Computed properties of Pd3Ni5Ge2Si2 (P3m1)

This crystal was modelled from Pt3Ni5Ge2Si2 (P3m1; itself made from Ni2Si by substitution) by replacing Pt by Pd.

We optimised the atoms and lattice with plane-wave PBEsol in VASP, keeping the symmetry. For comparison we relaxed it with the machine-learned potential PET-OMat-S and r2SCAN (VASP).

Computing times, on virtual CPUs of a shared server
Method | k-points | One run
PBEsol (VASP) | 9×9×3 | 94 s on 4 CPUs
r2SCAN (VASP) | 9×9×3 | 2.7 min on 8 CPUs
PET-OMat-S | n/a | under 1 s on 1 CPU
One run is the wall time to compute the 12-atom cell from scratch, at fixed geometry with those k-points, plus any analysis of its bands, orbitals and charges, which differs between methods.

A machine-learned potential finds that this structure, once disturbed, distorts and gains at least 74 meV per atom. The density of states is a broadened average over interpolated bands, and can be 20% or more from the value at the Fermi level itself. The properties listed below are for a state with no moment on Ni.

data_Pd3Ni5Ge2Si2
_symmetry_space_group_name_H-M 'P3m1'
_symmetry_Int_Tables_number 156
_cell_length_a 3.976
_cell_length_b 3.976
_cell_length_c 10.901
_cell_angle_alpha 90
_cell_angle_beta 90
_cell_angle_gamma 120
loop_
_atom_site_label
_atom_site_fract_x
_atom_site_fract_y
_atom_site_fract_z
Si1 0.6667 0.3333 0.365
Si2 0.6667 0.3333 0.8849
Ni1 0.6667 0.3333 0.1186
Ni2 0 0 0.3697
Ni3 0.3333 0.6667 0.0077
Ni4 0 0 0.8983
Ni5 0.3333 0.6667 0.4915
Ge1 0 0 0.1159
Ge2 0 0 0.5828
Pd1 0.3333 0.6667 0.2502
Pd2 0.6667 0.3333 0.6413
Pd3 0.3333 0.6667 0.774

At 0 K, PET-OMat-S finds no imaginary vibration in a supercell of 48 atoms.

Method | Formation energy (eV/atom) | Volume per atom (Å³) | Bulk modulus (GPa) | Density of states within 0.4 eV of E_F (states/eV per atom)
PBEsol | −0.441 | 12.44 | n/a | 0.47
PET-OMat-S | −0.379 | 13.06 | 128 | n/a
r2SCAN | n/a | 12.83 | n/a | 0.41

It has no band gap in PBEsol.